Relaxed structures: Y3NbO7

Hydrostatic pressure was applied to Y3NbO7. The atoms and the lattice relaxed at each pressure.

Y3NbO7 (Cmmm), unstable to distortion according to a learned potential, relaxed in r2SCAN (VASP):
{"group": "Cmmm", "cell": {"a": 7.36, "b": 10.537, "c": 3.81}, "sites": [["Nb", "2b", 0, 0.5, 0], ["O", "2c", 0, 0.5, 0.5], ["O", "4j", 0, 0.1333, 0.5], ["O", "8p", 0.2002, 0.3726, 0], ["Y", "2a", 0, 0, 0], ["Y", "4f", 0.25, 0.25, 0.5]]}

Y3NbO7 (Cmmm), unstable to distortion according to a learned potential, relaxed in PBE (VASP):
{"group": "Cmmm", "cell": {"a": 7.41, "b": 10.605, "c": 3.821}, "sites": [["Nb", "2b", 0, 0.5, 0], ["O", "2c", 0, 0.5, 0.5], ["O", "4j", 0, 0.1336, 0.5], ["O", "8p", 0.1999, 0.3725, 0], ["Y", "2a", 0, 0, 0], ["Y", "4f", 0.25, 0.25, 0.5]]}

Y3NbO7 (Cmmm), unstable to distortion according to a learned potential, relaxed in PW91 (SIESTA):
{"group": "Cmmm", "cell": {"a": 7.401, "b": 10.605, "c": 3.835}, "sites": [["Nb", "2b", 0, 0.5, 0], ["O", "2c", 0, 0.5, 0.5], ["O", "4j", 0, 0.1333, 0.5], ["O", "8p", 0.2009, 0.3725, 0], ["Y", "2a", 0, 0, 0], ["Y", "4f", 0.25, 0.25, 0.5]]}

Y3NbO7 (Cmmm), at 5 GPa, relaxed in r2SCAN (VASP):
{"group": "Cmmm", "cell": {"a": 7.258, "b": 10.414, "c": 3.796}, "sites": [["Nb", "2b", 0, 0.5, 0], ["O", "2c", 0, 0.5, 0.5], ["O", "4j", 0, 0.1325, 0.5], ["O", "8p", 0.2022, 0.3723, 0], ["Y", "2a", 0, 0, 0], ["Y", "4f", 0.25, 0.25, 0.5]]}

Y3NbO7 (Cmmm), at 5 GPa, relaxed in PBE (VASP):
{"group": "Cmmm", "cell": {"a": 7.297, "b": 10.47, "c": 3.806}, "sites": [["Nb", "2b", 0, 0.5, 0], ["O", "2c", 0, 0.5, 0.5], ["O", "4j", 0, 0.1327, 0.5], ["O", "8p", 0.2021, 0.3722, 0], ["Y", "2a", 0, 0, 0], ["Y", "4f", 0.25, 0.25, 0.5]]}

Y3NbO7 (Cmmm), at 5 GPa, relaxed in PW91 (SIESTA):
{"group": "Cmmm", "cell": {"a": 7.291, "b": 10.469, "c": 3.821}, "sites": [["Nb", "2b", 0, 0.5, 0], ["O", "2c", 0, 0.5, 0.5], ["O", "4j", 0, 0.1326, 0.5], ["O", "8p", 0.2031, 0.3722, 0], ["Y", "2a", 0, 0, 0], ["Y", "4f", 0.25, 0.25, 0.5]]}

Y3NbO7 (Cmmm), at 10 GPa, relaxed in r2SCAN (VASP):
{"group": "Cmmm", "cell": {"a": 7.169, "b": 10.304, "c": 3.783}, "sites": [["Nb", "2b", 0, 0.5, 0], ["O", "2c", 0, 0.5, 0.5], ["O", "4j", 0, 0.1316, 0.5], ["O", "8p", 0.2039, 0.372, 0], ["Y", "2a", 0, 0, 0], ["Y", "4f", 0.25, 0.25, 0.5]]}

Y3NbO7 (Cmmm), at 10 GPa, relaxed in PBE (VASP):
{"group": "Cmmm", "cell": {"a": 7.2, "b": 10.352, "c": 3.793}, "sites": [["Nb", "2b", 0, 0.5, 0], ["O", "2c", 0, 0.5, 0.5], ["O", "4j", 0, 0.1319, 0.5], ["O", "8p", 0.204, 0.3719, 0], ["Y", "2a", 0, 0, 0], ["Y", "4f", 0.25, 0.25, 0.5]]}

Y3NbO7 (Cmmm), at 10 GPa, relaxed in PW91 (SIESTA):
{"group": "Cmmm", "cell": {"a": 7.197, "b": 10.354, "c": 3.806}, "sites": [["Nb", "2b", 0, 0.5, 0], ["O", "2c", 0, 0.5, 0.5], ["O", "4j", 0, 0.1316, 0.5], ["O", "8p", 0.2047, 0.3718, 0], ["Y", "2a", 0, 0, 0], ["Y", "4f", 0.25, 0.25, 0.5]]}

Y3NbO7 (Cmmm), at 20 GPa, relaxed in r2SCAN (VASP):
{"group": "Cmmm", "cell": {"a": 7.019, "b": 10.114, "c": 3.76}, "sites": [["Nb", "2b", 0, 0.5, 0], ["O", "2c", 0, 0.5, 0.5], ["O", "4j", 0, 0.1301, 0.5], ["O", "8p", 0.2066, 0.3713, 0], ["Y", "2a", 0, 0, 0], ["Y", "4f", 0.25, 0.25, 0.5]]}

Y3NbO7 (Cmmm), at 20 GPa, relaxed in PBE (VASP):
{"group": "Cmmm", "cell": {"a": 7.038, "b": 10.149, "c": 3.768}, "sites": [["Nb", "2b", 0, 0.5, 0], ["O", "2c", 0, 0.5, 0.5], ["O", "4j", 0, 0.1302, 0.5], ["O", "8p", 0.2069, 0.3712, 0], ["Y", "2a", 0, 0, 0], ["Y", "4f", 0.25, 0.25, 0.5]]}

Y3NbO7 (Cmmm), at 20 GPa, relaxed in PW91 (SIESTA):
{"group": "Cmmm", "cell": {"a": 7.036, "b": 10.154, "c": 3.781}, "sites": [["Nb", "2b", 0, 0.5, 0], ["O", "2c", 0, 0.5, 0.5], ["O", "4j", 0, 0.1299, 0.5], ["O", "8p", 0.2075, 0.371, 0], ["Y", "2a", 0, 0, 0], ["Y", "4f", 0.25, 0.25, 0.5]]}
